Monoclinic Hg8S6TeSe from first principles

Hg8S6TeSe was derived from Cd4S3Te (Pm; itself made from Cd2SeTe by substitution) by replacing Cd by Hg, then replacing 50% of the Te by Se in an ordered pattern.

Method
The geometry is from r2SCAN (our DFT code, 500 eV cutoff) under symmetry constraints. Values from the hybrid HISS (our DFT code) and PBEsol (our DFT code) follow a separate relaxation.

Computing times, on virtual CPUs of a shared AMD EPYC server
Method | k-points | One run
r2SCAN (our DFT code) | 4×4×4 | 3.7 min on 2 CPUs
r2SCAN (VASP) | 4×4×4 | not given
PBEsol (our DFT code) | 4×4×4 | 3.3 min on 1 CPU
r2SCAN+SOC (our DFT code) | 4×4×4 | 5.1 min on 6 CPUs
OFR2 (VASP) | 4×4×4 | not given
HSE06 (our DFT code) | 2×2×2 | 1.7 min on 2 CPUs
HISS (our DFT code) | 2×2×2 | 2.1 min on 2 CPUs
One run is the wall time to compute the 16-atom cell from scratch, at fixed geometry with those k-points, plus any analysis of its bands, orbitals and charges, which differs between methods. Semilocal runs correct the energies, forces and stresses of HSE06 (our DFT code) and HISS (our DFT code) for a coarse k-mesh, and a single run's time leaves them out.

Spin-orbit coupling is left out of the properties listed below, though the crystal holds Hg and Te. The formation energy's elemental references include the S8 molecule. HISS is a doubly range-separated hybrid on PBE, with exact exchange only at middle range.

Structure
The crystal is monoclinic (Cm). Its primitive cell in extended XYZ format, in Å:
16
Lattice="-6.9922 4.2594 -0.009 6.9922 4.2594 0.009 -0.0096 -4.2594 -7.3976" pbc="T T T"
S -0.952 2.13 -1.178
S -0.728 6.389 -1.192
S -4.351 4.297 -0.032
S 2.641 4.222 -0.023
S -0.883 -0.012 -4.978
S -0.883 4.272 -4.978
Hg -3.569 2.13 -1.164
Hg 3.737 2.13 -1.108
Hg 0.063 4.198 -0.003
Hg 0.064 0.061 -0.003
Hg -3.452 0.008 -5.05
Hg 3.54 -0.008 -5.041
Hg -0.295 2.13 -3.665
Hg 6.918 2.13 -3.707
Se -4.376 2.13 -3.71
Te 2.531 2.13 -3.62

Stability
At 0 K, the machine-learned potential PET-MAD-S 1.6 finds no imaginary vibration at the zone centre.

Properties
Property | Method and value
Band gap (eV) | r2SCAN gives 0.00, HISS gives 0.50, PBEsol gives 0.00
Formation energy (eV/atom) | r2SCAN gives −0.211, PBEsol gives −0.177
Volume per atom (Å³) | r2SCAN gives 27.54, HISS gives 26.84, PBEsol gives 26.81
Harmonic-mean electron mass (m_e) | HISS gives 0.059

It has no band gap in r2SCAN.